Relaxed structures: Ba4Sn3Ge9

In Ba4Sn3Ge9, a fraction x of the Sn atoms was replaced by Si. Every composition used one cell of 16 atoms with 3 of these sites, and the atoms and the lattice relaxed.

Ba4Sn3Ge9 (Cm), relaxed in PBEsol:
{"group": "Cm", "cell": {"a": 11.254, "b": 11.159, "c": 8.479, "beta": 130.8}, "sites": [["Ba", "2a", 0.1632, 0, 0.3304], ["Ba", "2a", 0.3346, 0.5, 0.6632], ["Ba", "4b", 0.4978, 0.2517, 0.4966], ["Ge", "2a", 0.0904, 0.5, 0.7894], ["Ge", "2a", 0.1912, 0, 0.7704], ["Ge", "2a", 0.267, 0.5, 0.1949], ["Ge", "4b", 0.1211, 0.3147, 0.2287], ["Ge", "4b", 0.1699, 0.1712, 0.9987], ["Ge", "4b", 0.326, 0.3341, 0.0005], ["Sn", "2a", 0.4289, 0, 0.1985], ["Sn", "4b", 0.3975, 0.1741, 0.802]]}
